Relaxed structures from a DFT study of K on Ga's site in ZnInGaO4 (R3m)

They can include metastable forms and reference structures, such as a clean host or a free molecule. Learned potentials proposed many of the starting structures, and made any amorphous part.

A periodic cell (Ga8In9KO36Zn9, charge -2), relaxed in r2SCAN:
63
Lattice="-4.966 -8.6013 0 4.966 -8.6013 0 -1.6553 -4.7785 8.5883" pbc="T T T"
Zn -4.963 -8.606 0.031
Zn -3.332 -5.802 0.046
Zn -0.07 -11.434 0.075
Zn -1.607 -2.816 0.051
O -0.073 -15.296 0.543
O -1.737 -12.487 0.533
O 0.009 -9.459 0.532
O 3.275 -9.489 0.542
O -1.604 -6.712 0.519
O 0.044 -3.867 0.517
O -3.286 -9.578 0.57
O 1.655 -6.694 0.562
K 1.681 -12.437 2.342
O -0.313 -11.289 2.344
O 0.018 -17.214 2.447
O 1.649 -14.732 2.424
O 3.655 -11.265 2.409
Ga -1.701 -12.432 2.516
Ga -0.02 -9.516 2.515
Ga -1.625 -6.739 2.521
Ga 1.656 -6.693 2.521
O 0.01 -5.743 2.478
Ga 0.056 -3.83 2.518
Ga -0.024 -15.359 2.591
O -1.65 -14.352 2.562
O -3.305 -11.456 2.56
Ga -3.319 -9.555 2.572
Ga 3.355 -9.504 2.59
O -1.667 -8.616 2.556
O 1.67 -8.601 2.563
O -3.336 -15.279 4.463
O -4.96 -12.475 4.474
O -1.653 -12.44 4.479
O 0.009 -9.557 4.48
O -3.363 -9.529 4.532
O -1.609 -6.677 4.475
O -1.606 -18.107 4.562
O -0.023 -15.367 4.564
O 1.661 -12.43 4.704
In -1.666 -14.341 5.53
In 1.665 -14.335 5.548
In -3.317 -11.475 5.504
In 3.311 -11.481 5.55
In -1.657 -8.596 5.509
In 1.652 -8.593 5.528
In 0.006 -11.476 5.556
In -0.004 -5.736 5.574
In -0.012 -17.196 5.934
O -3.313 -13.375 6.593
O -0.047 -13.394 6.613
O -4.963 -10.653 6.622
O -1.656 -10.516 6.58
O 1.641 -10.468 6.614
O -0.006 -7.651 6.593
O -3.188 -7.58 6.626
O -1.798 -16.168 6.656
O -1.614 -4.804 6.66
O -0.007 -17.2 8.438
Zn -3.323 -13.381 8.548
Zn 0.004 -13.365 8.547
Zn -1.647 -10.525 8.543
Zn 1.643 -10.532 8.55
Zn -0.008 -7.643 8.546

A periodic cell (Ga8In9KO36Zn9), relaxed in r2SCAN:
63
Lattice="-4.966 -8.6013 0 4.966 -8.6013 0 -1.6553 -4.7785 8.5883" pbc="T T T"
Zn -1.622 -14.37 0.002
Zn -0.176 -11.348 0.015
Zn 4.921 -8.649 0.047
Zn -1.659 -8.54 0.027
Zn 1.563 -2.875 0.019
Zn -0.013 -5.71 0.082
O -1.796 -12.502 0.524
O 0.074 -9.387 0.462
O 1.686 -6.719 0.542
O 0.053 -15.288 0.621
O -3.302 -9.557 0.557
O -1.718 -6.613 0.633
O 3.254 -9.638 0.663
O -0.146 -3.743 0.672
K 1.289 -12.817 2.013
O -0.365 -11.241 2.252
O 0.03 -5.748 2.408
O -0.037 -17.305 2.452
O -1.619 -14.337 2.524
Ga -1.746 -12.404 2.493
Ga 0.007 -9.501 2.483
O -1.636 -8.61 2.485
Ga 1.682 -6.676 2.541
O -3.384 -11.462 2.577
Ga -3.297 -9.549 2.566
O 1.659 -8.577 2.617
Ga -1.604 -6.746 2.59
Ga -0.025 -3.867 2.616
Ga -0.054 -15.446 2.658
Ga 3.266 -9.555 2.663
O 3.161 -11.534 2.787
O 1.649 -14.857 3.041
O 2.324 -11.985 3.964
O -3.324 -15.226 4.475
O -4.915 -12.492 4.509
O -1.563 -12.405 4.464
O 0.032 -9.595 4.487
O -3.293 -9.505 4.503
O -1.384 -6.725 4.518
O -1.581 -18.1 4.59
O -0.175 -15.428 4.606
In 1.724 -14.453 5.279
In -3.248 -11.45 5.437
In -1.613 -8.615 5.548
In 1.654 -8.574 5.51
In -1.668 -14.297 5.566
In -0.024 -11.391 5.631
In 3.404 -11.458 5.674
In 0.058 -5.726 5.697
In -0.042 -17.162 5.924
O 0.213 -13.337 6.428
O -3.182 -7.558 6.537
O -1.867 -16.125 6.649
O -3.266 -13.294 6.641
O -4.854 -10.627 6.55
O 1.686 -10.565 6.598
O -1.734 -4.791 6.602
O -1.656 -10.497 6.682
O 0.008 -7.681 6.663
O -0.084 -17.195 8.279
Zn -4.961 -10.598 8.449
Zn 1.592 -16.223 8.481
Zn 0.09 -13.365 8.458

A periodic cell (Ga8In9KO36Zn9, charge -1, atomic moments summing to 0.9 μB), relaxed in r2SCAN:
63
Lattice="-4.966 -8.6013 0 4.966 -8.6013 0 -1.6553 -4.7785 8.5883" pbc="T T T"
Zn -1.684 -8.549 0.031
Zn -0.026 -5.721 0.038
Zn 1.602 -2.862 0.022
Zn -0.091 -11.416 0.091
O -1.742 -12.49 0.515
O -3.327 -9.546 0.544
O 0.016 -9.45 0.509
O 0.008 -15.246 0.605
O 3.277 -9.572 0.588
O 1.661 -6.695 0.555
O -1.743 -6.615 0.594
O -0.091 -3.787 0.575
K 1.848 -12.599 2.161
O -0.187 -11.361 2.177
O -0.007 -17.211 2.442
O 0.008 -5.736 2.404
O -1.664 -14.344 2.532
Ga -1.673 -12.435 2.52
O -3.28 -11.453 2.49
Ga 0.006 -9.542 2.519
O -1.644 -8.641 2.478
O 1.656 -8.589 2.539
Ga -0.049 -15.362 2.624
Ga -3.331 -9.542 2.553
Ga 3.336 -9.503 2.607
Ga -1.624 -6.758 2.577
Ga 1.647 -6.684 2.566
Ga 0.059 -3.809 2.561
O 1.641 -14.805 2.932
O 3.641 -11.262 2.852
O -3.329 -15.28 4.51
O -4.834 -12.571 4.49
O -1.6 -12.404 4.454
O 0.008 -9.627 4.455
O -3.334 -9.538 4.491
O -1.429 -6.745 4.498
O -1.652 -17.985 4.59
O -0.184 -15.4 4.601
O 1.601 -12.404 4.574
In 1.669 -14.36 5.312
In 3.321 -11.482 5.319
In -3.276 -11.467 5.491
In -1.635 -8.635 5.508
In -1.689 -14.298 5.593
In 0.036 -11.495 5.643
In 1.608 -8.6 5.577
In 0.019 -5.742 5.697
In -0.045 -17.179 5.874
O -4.99 -10.648 6.49
O -3.205 -7.557 6.493
O 0 -13.427 6.609
O -1.658 -10.516 6.642
O 1.692 -10.496 6.613
O -1.668 -4.771 6.6
O -1.853 -16.144 6.749
O -3.285 -13.325 6.663
O -0.021 -7.699 6.661
O -0.032 -17.18 8.313
Zn -5.03 -10.589 8.414
Zn -3.277 -7.551 8.429
Zn 0.034 -13.364 8.54
Zn 1.66 -10.551 8.547
Zn 3.273 -13.356 8.566

A periodic cell (Ga8In9KO36Zn9), relaxed in r2SCAN:
63
Lattice="-4.966 -8.6013 0 4.966 -8.6013 0 -1.6553 -4.7785 8.5883" pbc="T T T"
Zn -4.921 -8.668 0.04
Zn 3.255 -5.721 0
Zn -0.292 -11.268 0.07
Zn -3.276 -6.083 0.101
O -0.157 -15.371 0.466
O -1.82 -12.461 0.491
O 3.333 -9.55 0.55
O 0.027 -9.384 0.488
O -1.448 -6.713 0.491
O -3.211 -9.538 0.574
O 1.636 -6.677 0.566
O 0.086 -3.807 0.554
O 2.391 -12.047 1.134
O -3.324 -6.383 2.128
O -0.438 -11.219 2.152
O 3.135 -11.602 2.378
O -0.047 -17.341 2.489
Ga -0.086 -15.471 2.484
O -1.636 -14.318 2.492
Ga -1.815 -12.382 2.481
Ga 3.252 -9.631 2.52
Ga -3.281 -9.54 2.526
Ga 0.002 -9.503 2.493
O 1.68 -8.592 2.501
Ga -1.587 -6.733 2.484
Ga 1.681 -6.68 2.508
Ga -0.049 -3.836 2.509
O -3.421 -11.436 2.575
O -1.625 -8.598 2.639
O 0.034 -5.721 2.581
K 1 -12.873 2.843
O 0.018 -15.291 4.449
O -1.599 -12.406 4.439
O -1.681 -6.601 4.442
O -1.629 -18.226 4.479
O -3.251 -15.302 4.465
O -5.04 -12.334 4.469
O 0.083 -9.593 4.451
O -3.341 -9.538 4.482
O 1.737 -12.38 4.907
In -1.612 -8.579 5.376
In -1.624 -14.324 5.532
In -3.294 -11.446 5.495
In 1.685 -8.588 5.546
In 0.014 -5.704 5.454
In -0.012 -17.195 5.56
In 1.692 -14.315 5.668
In 0.026 -11.439 5.656
In 3.345 -11.447 5.787
O -3.312 -13.35 6.522
O -1.651 -10.449 6.545
O -3.273 -7.661 6.539
O -0.014 -7.612 6.523
O -0.048 -13.41 6.646
O -1.626 -16.242 6.705
O 1.654 -10.38 6.671
O -1.522 -4.856 6.699
O -4.916 -10.466 6.757
Zn -3.051 -7.534 8.394
Zn -3.278 -13.339 8.475
Zn -1.584 -10.451 8.493
Zn -0.022 -7.579 8.47
Zn 0.053 -13.347 8.586

A periodic cell (Ga8In9KO36Zn9, charge -2), relaxed in r2SCAN:
63
Lattice="-4.966 -8.6013 0 4.966 -8.6013 0 -1.6553 -4.7785 8.5883" pbc="T T T"
Zn -1.658 -8.547 0.013
Zn 0.005 -5.726 0.011
Zn -0.069 -11.402 0.073
O -1.729 -12.481 0.543
O 0.029 -9.42 0.52
O 1.68 -6.69 0.548
O 0.007 -3.806 0.515
O 0.043 -15.234 0.603
O -3.292 -9.546 0.55
O 3.293 -9.498 0.55
O -1.704 -6.621 0.588
K 1.716 -12.611 2.189
O -0.226 -11.314 2.289
O 0.013 -17.22 2.424
O 0.024 -5.721 2.402
O -1.639 -14.339 2.526
Ga -1.665 -12.413 2.517
O -3.288 -11.437 2.547
O 3.591 -11.29 2.533
Ga 0.012 -9.528 2.517
O -1.637 -8.62 2.495
Ga 1.667 -6.672 2.534
Ga 0.052 -3.799 2.514
Ga -0.035 -15.373 2.622
Ga -3.307 -9.531 2.558
Ga 3.347 -9.51 2.581
O 1.674 -8.579 2.572
Ga -1.6 -6.741 2.569
O 1.659 -14.822 2.925
O -1.614 -18.074 4.55
O -3.331 -15.246 4.473
O -4.913 -12.504 4.46
O -1.626 -12.422 4.47
O 0.012 -9.577 4.481
O -3.324 -9.505 4.508
O -1.426 -6.727 4.5
O -0.163 -15.41 4.587
O 1.64 -12.395 4.599
In 1.675 -14.364 5.309
In 3.309 -11.48 5.43
In -3.294 -11.455 5.453
In -1.624 -8.599 5.54
In 1.654 -8.585 5.522
In -1.68 -14.319 5.578
In 0.038 -11.48 5.585
In 0.028 -5.721 5.652
In -0.038 -17.162 5.905
O -4.965 -10.641 6.518
O -3.186 -7.533 6.538
O 0.006 -13.41 6.577
O -3.297 -13.313 6.636
O -1.653 -10.521 6.617
O 1.683 -10.481 6.621
O 0.021 -7.664 6.636
O -1.646 -4.772 6.617
O -1.844 -16.152 6.683
O 0.009 -17.171 8.329
Zn -4.982 -10.549 8.447
Zn 0.034 -13.357 8.512
Zn -3.257 -7.551 8.527
Zn -1.656 -21.948 8.584
Zn -3.28 -19.127 8.563
Zn -4.958 -16.233 8.579

A periodic cell (Ga24In25KO100Zn25), relaxed in r2SCAN:
175
Lattice="-8.2766 -4.7785 8.5883 0 9.557 8.5883 -8.2766 4.7785 -8.5883" pbc="T T T"
Ga -6.628 3.823 -6.052
O -8.271 4.775 -6.121
Ga -8.272 6.674 -6.05
Ga -9.912 3.826 -6.048
O -9.9 3.834 -4.107
O -6.641 3.833 -4.114
O -8.271 6.658 -4.111
In -9.942 1.896 -3.115
In -6.594 1.894 -3.124
In -11.597 4.764 -3.111
In -4.956 4.763 -3.101
In -6.622 7.649 -3.099
In -9.923 7.665 -3.116
In -13.238 1.903 -3.007
In -3.306 1.899 -3.019
In -8.272 10.508 -3.022
In -8.274 4.773 -2.827
O -8.264 2.72 -2.108
O -10.044 5.806 -2.103
O -6.51 5.79 -2.062
O -11.568 2.866 -1.966
O -4.975 2.86 -1.964
O -8.274 8.587 -1.962
O -8.307 4.744 -0.34
Zn -8.261 2.758 -0.199
Zn -9.998 5.779 -0.19
Zn -6.636 5.714 -0.127
Zn -13.251 -0.002 0.004
Zn -9.937 0.009 0.031
Zn -6.614 0.003 0.027
Zn -3.287 0.007 0
Zn -14.894 2.845 0.011
Zn -1.654 2.848 0.007
Zn -11.54 2.881 0.013
Zn -5.007 2.885 0.013
Zn -13.219 5.711 0.028
Zn -3.365 5.714 0.045
Zn -8.269 8.543 0.014
Zn -5.005 8.545 0.047
Zn -11.562 8.587 0.019
Zn -9.908 11.47 -0.004
Zn -6.629 11.465 0.001
O -13.216 1.914 0.555
O -9.862 1.942 0.623
O -6.672 1.937 0.611
O -3.333 1.923 0.557
O -11.513 4.8 0.62
O -9.922 7.572 0.605
O -8.27 10.475 0.557
O -5.066 4.811 0.661
O -6.638 7.524 0.66
K -8.694 4.509 1.981
Ga -11.608 -1.01 2.505
Ga -8.274 -0.991 2.522
Ga -4.949 -0.978 2.52
O -9.956 -0.093 2.467
O -6.606 -0.072 2.468
O -13.234 -0.012 2.504
O -3.302 -0.008 2.521
Ga -13.225 1.911 2.525
Ga -3.316 1.91 2.524
O -4.983 2.847 2.496
O -14.895 2.866 2.496
O -11.564 2.866 2.48
O -1.651 2.867 2.506
Ga -14.939 4.775 2.505
Ga -1.657 4.778 2.502
O -13.317 5.742 2.467
O -3.315 5.735 2.469
Ga -13.249 7.647 2.522
Ga -3.292 7.646 2.5
O -11.62 8.631 2.477
O -8.291 8.585 2.495
O -4.961 8.576 2.462
Ga -11.587 10.52 2.52
Ga -8.272 10.498 2.522
Ga -4.961 10.492 2.5
O -9.926 11.466 2.523
O -6.609 11.458 2.512
Ga -9.973 1.793 2.602
Ga -6.602 1.825 2.582
Ga -4.954 4.733 2.618
Ga -11.689 4.784 2.596
Ga -9.976 7.683 2.582
Ga -6.648 7.664 2.62
O -6.7 5.679 2.758
O -8.285 2.442 3.003
O -10.276 5.915 2.976
O -7.503 5.208 3.932
O -13.23 1.913 4.448
O -3.326 1.933 4.446
O -8.261 10.471 4.445
O -11.592 -1.006 4.468
O -8.272 -0.967 4.474
O -4.965 -1.002 4.469
O -6.423 1.795 4.542
O -11.773 4.66 4.548
O -14.929 4.785 4.465
O -4.862 4.769 4.531
O -1.635 4.8 4.454
O -13.237 7.638 4.475
O -3.302 7.644 4.464
O -6.569 7.725 4.534
O -9.917 7.85 4.544
O -11.618 10.52 4.468
O -4.931 10.5 4.454
O -10.124 1.785 4.552
In -8.245 2.715 5.306
In -10.034 5.817 5.311
In -8.271 -2.885 5.522
In -14.899 8.6 5.518
In -1.636 8.603 5.514
In -9.957 -0.057 5.607
In -6.592 -0.052 5.611
In -11.629 2.833 5.64
In -4.919 2.852 5.62
In -13.29 5.725 5.602
In -3.258 5.745 5.572
In -11.605 8.634 5.606
In -8.257 8.635 5.624
In -4.925 8.626 5.582
In -6.515 5.785 5.699
O -9.764 3.906 6.352
O -6.703 3.8 6.509
O -8.326 6.615 6.514
O -9.92 -1.952 6.625
O -6.627 -1.952 6.626
O -8.278 0.942 6.578
O -3.272 3.831 6.638
O -14.914 6.705 6.621
O -11.589 6.679 6.579
O -1.626 6.708 6.614
O -13.269 9.555 6.622
O -6.588 9.577 6.643
O -3.272 9.557 6.616
O -11.628 0.906 6.674
O -4.921 0.91 6.659
O -13.293 3.8 6.673
O -4.89 6.722 6.663
O -9.942 9.603 6.659
Zn -9.891 3.828 8.407
Zn -8.289 0.951 8.549
Zn -6.635 3.795 8.51
Zn -8.304 6.668 8.518
Zn -11.594 6.66 8.55
Zn -4.942 6.691 8.636
O -8.278 -2.876 9.147
O -9.946 -0.01 9.123
O -6.637 -0.013 9.115
O -11.535 2.886 9.086
O -8.294 2.871 9.094
O -4.977 2.873 9.115
O -13.257 5.709 9.123
O -9.934 5.691 9.089
O -6.632 5.714 9.078
O -3.275 5.731 9.138
O -14.898 8.59 9.147
O -11.604 8.574 9.115
O -8.274 8.567 9.115
O -4.939 8.614 9.136
O -1.648 8.595 9.148
O -8.294 0.964 11.049
O -11.581 6.65 11.047
O -4.975 6.672 11.032
Ga -8.28 2.865 11.078
O -9.924 3.811 11.098
O -6.629 3.814 11.07
Ga -9.929 5.705 11.077
Ga -6.627 5.715 11.077
O -8.28 6.658 11.06
O -8.266 2.851 13.042
O -9.932 5.735 13.04
O -6.607 5.733 13.037
O -8.267 4.771 15.184
Zn -8.273 4.773 17.161

A periodic cell (Ga8In9KO36Zn9), relaxed in HSE06:
63
Lattice="-4.966 -8.6013 0 4.966 -8.6013 0 -1.6553 -4.7785 8.5883" pbc="T T T"
Zn -0.157 -11.361 0.006
Zn -1.661 -8.552 0.019
Zn 4.929 -8.634 0.027
Zn 3.33 -5.771 0.001
Zn 1.585 -2.874 0.022
Zn -0.027 -5.716 0.086
O -1.768 -12.501 0.527
O 0.057 -9.415 0.472
O 1.671 -6.717 0.55
O 0.044 -15.286 0.612
O -3.312 -9.55 0.569
O -1.728 -6.624 0.632
O 3.276 -9.62 0.652
O -0.127 -3.764 0.664
K 1.357 -12.772 2.013
O -0.346 -11.261 2.299
O 0.015 -5.756 2.431
O -0.031 -17.284 2.48
O -1.632 -14.346 2.537
Ga -1.733 -12.408 2.502
O -3.368 -11.471 2.545
Ga -0.006 -9.516 2.5
O -1.636 -8.61 2.497
Ga 1.669 -6.688 2.544
Ga -3.3 -9.555 2.571
O 1.649 -8.592 2.592
Ga -1.627 -6.749 2.593
Ga -0.002 -3.871 2.607
Ga -0.048 -15.428 2.658
Ga 3.279 -9.528 2.67
O 3.237 -11.48 2.783
O 1.639 -14.816 3.029
O 2.415 -11.922 3.895
O -3.335 -15.248 4.475
O -4.895 -12.494 4.503
O -1.58 -12.411 4.486
O 0.026 -9.601 4.514
O -3.277 -9.533 4.497
O -1.419 -6.73 4.528
O -1.593 -18.069 4.602
O -0.163 -15.415 4.62
In 1.708 -14.481 5.308
In -3.263 -11.454 5.448
In -1.682 -14.308 5.548
In -1.623 -8.618 5.54
In 1.643 -8.579 5.524
In 3.401 -11.45 5.653
In -0.055 -11.394 5.662
In 0.045 -5.733 5.663
In -0.058 -17.158 5.929
O 0.201 -13.339 6.431
O -4.875 -10.622 6.538
O -3.192 -7.586 6.532
O -1.867 -16.128 6.639
O -3.281 -13.311 6.627
O 1.677 -10.578 6.585
O -1.74 -4.786 6.564
O -1.675 -10.499 6.681
O -0.001 -7.678 6.656
O -0.072 -17.19 8.282
Zn -4.969 -10.592 8.44
Zn 1.615 -16.216 8.48
Zn 0.074 -13.376 8.487

A periodic cell (Ga8In9KO36Zn9, charge -2), relaxed in HSE06:
63
Lattice="-4.966 -8.6013 0 4.966 -8.6013 0 -1.6553 -4.7785 8.5883" pbc="T T T"
Zn -0.001 -17.205 0.025
Zn -3.328 -5.797 0.033
Zn -1.609 -2.824 0.037
Zn -0.064 -11.435 0.059
O -0.064 -15.296 0.535
O -1.728 -12.479 0.532
O 0.007 -9.471 0.531
O 3.28 -9.5 0.534
O -1.604 -6.706 0.515
O 0.04 -3.867 0.514
O -3.291 -9.573 0.575
O 1.656 -6.694 0.571
O 1.648 -14.729 2.43
K 1.676 -12.436 2.371
O -0.313 -11.29 2.353
O 3.65 -11.267 2.417
O 0.009 -17.21 2.47
Ga -1.703 -12.423 2.516
Ga -0.028 -9.521 2.516
Ga -1.634 -6.739 2.522
Ga 1.655 -6.693 2.525
O 0.004 -5.74 2.487
Ga 0.052 -3.822 2.52
Ga -0.021 -15.354 2.588
O -1.649 -14.348 2.555
O -3.308 -11.46 2.557
Ga -3.32 -9.555 2.57
Ga 3.352 -9.51 2.588
O -1.665 -8.611 2.554
O 1.666 -8.604 2.557
O -3.332 -15.282 4.464
O -4.961 -12.472 4.479
O -1.649 -12.44 4.483
O 0.013 -9.559 4.484
O -3.349 -9.538 4.524
O -1.612 -6.677 4.48
O -1.619 -18.117 4.56
O -0.023 -15.351 4.562
O 1.664 -12.432 4.716
In -1.664 -14.338 5.533
In -3.313 -11.476 5.502
In -1.652 -8.6 5.505
In 1.651 -8.597 5.532
In 1.663 -14.337 5.56
In 0.008 -11.476 5.568
In 3.313 -11.479 5.562
In -0.002 -5.736 5.565
In -0.016 -17.195 5.906
O -1.784 -16.176 6.632
O -3.314 -13.375 6.59
O -0.051 -13.395 6.618
O -4.958 -10.633 6.602
O -1.653 -10.517 6.575
O 1.641 -10.465 6.619
O -3.203 -7.594 6.604
O -0.006 -7.649 6.59
O -1.606 -4.809 6.652
O -0.005 -17.202 8.469
Zn -1.643 -10.525 8.544
Zn -0.008 -7.644 8.549
Zn -3.321 -13.378 8.55
Zn 0.001 -13.368 8.556
Zn 1.643 -10.526 8.557

A periodic cell (Ga8In9KO36Zn9, charge -1, net moment 1 μB), relaxed in HSE06:
63
Lattice="-4.966 -8.6013 0 4.966 -8.6013 0 -1.6553 -4.7785 8.5883" pbc="T T T"
Zn -4.956 -8.612 0.019
O 1.652 -12.427 0.117
Zn -0.155 -11.383 0.054
Zn -3.311 -5.909 0.061
Zn -1.508 -2.785 0.06
O -0.091 -15.313 0.511
O -1.733 -12.476 0.523
O 0.003 -9.471 0.522
O 3.28 -9.473 0.51
O -1.563 -6.72 0.508
O 0.068 -3.895 0.508
O -3.294 -9.571 0.575
O 1.641 -6.687 0.585
O 1.653 -14.728 2.311
O -0.316 -11.29 2.328
O 3.645 -11.276 2.309
O 0.005 -17.209 2.512
Ga -0.025 -15.342 2.543
O -1.654 -14.343 2.537
Ga -1.708 -12.423 2.526
K 1.667 -12.436 2.491
O -3.313 -11.466 2.549
Ga -3.31 -9.561 2.538
Ga -0.029 -9.517 2.526
Ga 3.339 -9.516 2.542
O -1.661 -8.606 2.548
O 1.66 -8.604 2.538
Ga -1.633 -6.74 2.53
Ga 1.655 -6.693 2.533
Ga 0.051 -3.822 2.53
O 0 -5.737 2.561
O -1.649 -18.159 4.515
O -3.302 -15.301 4.482
O 0 -15.302 4.515
O -4.982 -12.423 4.5
O -1.653 -12.444 4.488
O 0.014 -9.555 4.487
O -3.329 -9.55 4.492
O -1.667 -6.684 4.499
O 1.676 -12.441 4.773
In -3.314 -11.473 5.532
In -1.654 -8.601 5.532
In -0.004 -5.736 5.53
In -0.005 -17.203 5.592
In -1.658 -14.342 5.559
In 1.656 -14.338 5.642
In 0.004 -11.472 5.567
In 3.308 -11.473 5.643
In 1.654 -8.603 5.559
O -1.676 -16.24 6.639
O -3.324 -13.382 6.583
O -0.063 -13.393 6.628
O -4.955 -10.529 6.642
O -1.657 -10.515 6.563
O 1.633 -10.457 6.63
O -3.294 -7.651 6.642
O -0.007 -7.637 6.584
O -1.586 -4.821 6.66
Zn -3.32 -13.382 8.546
Zn -1.629 -10.533 8.523
Zn -0.007 -7.644 8.546
Zn -0.015 -13.346 8.567
Zn 1.614 -10.524 8.569

A periodic cell (Ga8In9KO36Zn9, charge -1, net moment 1 μB), relaxed in HSE06:
63
Lattice="-4.966 -8.6013 0 4.966 -8.6013 0 -1.6553 -4.7785 8.5883" pbc="T T T"
Zn -0.178 -11.37 0.016
Zn -4.956 -8.611 0.007
Zn -1.496 -2.78 0.05
O 1.653 -12.423 0.093
Zn -3.311 -5.918 0.051
O -0.086 -15.318 0.518
O -1.715 -12.47 0.521
O 0.004 -9.488 0.523
O 3.287 -9.476 0.516
O -1.565 -6.719 0.507
O 0.066 -3.893 0.505
O -3.298 -9.571 0.575
O 1.649 -6.691 0.581
O 1.655 -14.721 2.329
O 3.641 -11.281 2.329
O -0.329 -11.283 2.38
O 0.009 -17.212 2.522
Ga -0.021 -15.342 2.545
O -1.652 -14.341 2.531
Ga -1.708 -12.425 2.537
K 1.655 -12.428 2.456
O -3.316 -11.468 2.535
Ga -3.308 -9.563 2.542
Ga -0.03 -9.518 2.536
Ga 3.341 -9.518 2.545
O -1.664 -8.603 2.537
O 1.658 -8.607 2.531
Ga -1.632 -6.735 2.533
Ga 1.659 -6.696 2.536
O 0.002 -5.738 2.543
Ga 0.048 -3.826 2.533
O -1.652 -18.155 4.515
O -3.305 -15.299 4.481
O -0.005 -15.303 4.516
O -4.978 -12.431 4.5
O -1.667 -12.448 4.498
O -3.321 -9.557 4.498
O 0.011 -9.541 4.497
O -1.659 -6.682 4.499
O 1.67 -12.438 4.753
In -3.319 -11.482 5.536
In -1.651 -8.593 5.534
In -0.002 -5.737 5.535
In -0.005 -17.205 5.584
In -1.661 -14.34 5.554
In 1.654 -14.335 5.625
In 0.002 -11.473 5.555
In 3.307 -11.474 5.62
In 1.653 -8.6 5.554
O -1.681 -16.236 6.627
O -3.325 -13.388 6.593
O -0.061 -13.398 6.626
O -4.956 -10.53 6.631
O -1.655 -10.516 6.563
O 1.637 -10.458 6.624
O -3.293 -7.651 6.631
O -0.003 -7.635 6.592
O -1.594 -4.817 6.652
Zn -1.624 -10.535 8.525
Zn -3.321 -13.381 8.557
Zn -0.012 -13.353 8.567
Zn 1.622 -10.524 8.565
Zn -0.007 -7.646 8.556

A periodic cell (Ga8In9KO36Zn9), relaxed in DD-RSH-CAM:
63
Lattice="-4.966 -8.6013 0 4.966 -8.6013 0 -1.6553 -4.7785 8.5883" pbc="T T T"
Zn -0.151 -11.367 0.001
Zn -1.667 -8.558 0.023
Zn 4.936 -8.625 0.036
Zn 3.326 -5.771 0.008
Zn 1.593 -2.875 0.024
Zn -0.034 -5.721 0.103
O -1.762 -12.501 0.533
O 0.047 -9.422 0.484
O 0.045 -15.28 0.618
O -3.318 -9.553 0.582
O 1.667 -6.717 0.562
O -1.734 -6.629 0.639
O 3.28 -9.611 0.654
O -0.119 -3.773 0.668
K 1.394 -12.741 2.021
O -0.347 -11.267 2.31
O 0.008 -5.758 2.444
O -0.028 -17.273 2.488
O -1.64 -14.349 2.541
Ga -1.731 -12.408 2.505
O -3.362 -11.476 2.533
Ga -0.015 -9.523 2.505
O -1.638 -8.611 2.498
Ga 1.662 -6.694 2.547
Ga -3.302 -9.561 2.573
O 1.644 -8.597 2.584
Ga -1.639 -6.753 2.599
Ga 0.014 -3.87 2.606
Ga -0.043 -15.419 2.66
Ga 3.284 -9.515 2.668
O 3.29 -11.452 2.781
O 1.635 -14.8 3.022
O 2.47 -11.897 3.867
O -3.34 -15.256 4.472
O -4.882 -12.498 4.499
O -1.59 -12.413 4.49
O -3.268 -9.55 4.491
O 0.019 -9.606 4.52
O -1.436 -6.739 4.528
O -1.602 -18.057 4.601
O -0.16 -15.409 4.618
In 1.702 -14.496 5.319
In -1.69 -14.313 5.536
In -3.267 -11.459 5.454
In -1.626 -8.623 5.536
In 1.637 -8.582 5.525
In 3.403 -11.447 5.643
In 0.038 -5.737 5.644
In -0.071 -11.395 5.678
In -0.067 -17.155 5.923
O 0.192 -13.342 6.424
O -4.885 -10.614 6.53
O -3.201 -7.6 6.522
O -1.738 -4.784 6.543
O -1.865 -16.133 6.627
O -3.287 -13.321 6.618
O 1.672 -10.585 6.574
O -0.005 -7.68 6.645
O -1.683 -10.5 6.681
O -0.067 -17.183 8.29
Zn -4.969 -10.577 8.437
Zn 1.627 -16.214 8.474
Zn 0.062 -13.379 8.504

A periodic cell (Ga8In9KO36Zn9, charge -1, net moment 1 μB), relaxed in DD-RSH-CAM:
63
Lattice="-4.966 -8.6013 0 4.966 -8.6013 0 -1.6553 -4.7785 8.5883" pbc="T T T"
Zn -0.185 -11.366 0.01
Zn -4.958 -8.61 0.013
O 1.656 -12.428 0.103
Zn -3.309 -5.934 0.059
Zn -1.485 -2.774 0.06
O -0.087 -15.319 0.52
O -1.716 -12.465 0.533
O 0 -9.491 0.532
O 3.288 -9.472 0.519
O -1.563 -6.726 0.511
O 0.075 -3.892 0.511
O -3.297 -9.57 0.587
O 1.647 -6.69 0.59
O 1.655 -14.729 2.312
O 3.649 -11.276 2.307
O -0.33 -11.282 2.38
O 0.003 -17.208 2.512
Ga -0.02 -15.344 2.544
O -1.652 -14.342 2.525
Ga -1.709 -12.421 2.537
K 1.658 -12.428 2.489
O -3.315 -11.468 2.537
Ga -3.311 -9.561 2.544
Ga -0.033 -9.519 2.537
Ga 3.343 -9.518 2.544
O -1.661 -8.604 2.536
O 1.659 -8.607 2.525
Ga -1.635 -6.741 2.536
Ga 1.656 -6.694 2.532
O -0.002 -5.737 2.539
Ga 0.052 -3.821 2.535
O -1.65 -18.159 4.513
O -3.304 -15.3 4.478
O -0.002 -15.302 4.513
O -4.982 -12.43 4.495
O -1.667 -12.446 4.494
O -3.326 -9.552 4.492
O 0.01 -9.543 4.494
O -1.661 -6.681 4.496
O 1.669 -12.437 4.79
In -1.658 -14.336 5.545
In -3.319 -11.479 5.526
In -1.654 -8.595 5.527
In 1.651 -8.605 5.545
In -0.005 -5.735 5.525
In -0.002 -17.205 5.58
In 1.655 -14.339 5.63
In -0.003 -11.471 5.568
In 3.309 -11.473 5.631
O -1.677 -16.239 6.613
O -3.326 -13.389 6.577
O -0.068 -13.399 6.623
O -4.955 -10.536 6.626
O -1.661 -10.513 6.555
O 1.636 -10.451 6.624
O -3.288 -7.648 6.626
O -0.002 -7.633 6.578
O -1.589 -4.819 6.648
Zn -1.629 -10.533 8.534
Zn -3.316 -13.381 8.553
Zn -0.014 -13.356 8.574
Zn 1.623 -10.52 8.575
Zn -0.005 -7.648 8.552
